Trigonal Y2ScNi9 from first principles

This crystal was built from Y2ScFe9 (R-3m) by replacing Fe by Ni.

Method
VASP relaxed the cell in r2SCAN, with PBE PAW potentials (Sc_sv, Ni, Y_sv), a 500 eV cutoff, Gaussian smearing of 0.1 eV. A copy was also relaxed with PBEsol (VASP) and the machine-learned potential SevenNet-0.

Computing times, on virtual CPUs of a shared AMD EPYC server
Method | k-points | One run
r2SCAN (VASP) | 7×7×7 | not given
PBEsol (VASP) | 7×7×7 | not given
SevenNet-0 | n/a | under 1 s on 1 CPU
PBEsol+DMFT (w2dynamics) | 8×8×8 | 13 min on 16 CPUs
One run is the wall time to compute the 12-atom cell from scratch, at fixed geometry with those k-points, plus any analysis of its bands, orbitals and charges, which differs between methods. DMFT's k-points and times are for primitive cells, which can have fewer atoms, and one run covers its bands and all the iterations of its loop.

r2SCAN tends to overstate a metal's moments. The density of states is a broadened average over interpolated bands, and can be 20% or more from the value at the Fermi level itself. The spins were started parallel, and another order may lie lower.

Structure
The crystal is trigonal (R-3m). Its primitive cell in extended XYZ format, in Å:
12
Lattice="-4.8724 0 0 2.4362 -4.2196 0 2.4362 1.4065 8.042" pbc="T T T"
Sc 0 0 0
Ni 2.436 -1.407 4.021
Ni 0 0 8.04
Ni 0 -2.813 0.002
Ni 1.215 -0.701 6.106
Ni -1.215 -2.112 1.936
Ni 2.436 -2.817 6.106
Ni -2.436 0.004 1.936
Ni -1.215 -0.701 6.106
Ni 1.215 -2.112 1.936
Y 0 0 3.307
Y 0 -2.813 4.735

Properties
Property | r2SCAN | PBEsol | SevenNet-0
Formation energy (eV/atom) | −0.346 | −0.386 | −0.407
Spin moment per atom (μB) | 0.17 | 0.04 | n/a
Volume per atom (Å³) | 13.78 | 13.48 | 14.06
Bulk modulus (GPa) | n/a | n/a | 143
Density of states within 0.4 eV of E_F (states/eV per atom) | 0.81 | 1.01 | n/a

It has no band gap in r2SCAN, and the states at the Fermi level are mainly Ni d. Dynamical mean-field theory (PBEsol+DMFT in w2dynamics; U = 8.5 eV and J = 0.93 eV on Ni d) describes the paramagnet at 600 K. Such results depend on U and J. The paramagnet is a Fermi liquid. It has a mass enhancement of 1.6 and no large unscreened d moment.

Stability
At 0 K, SevenNet-0 finds no imaginary vibration in a supercell of 48 atoms.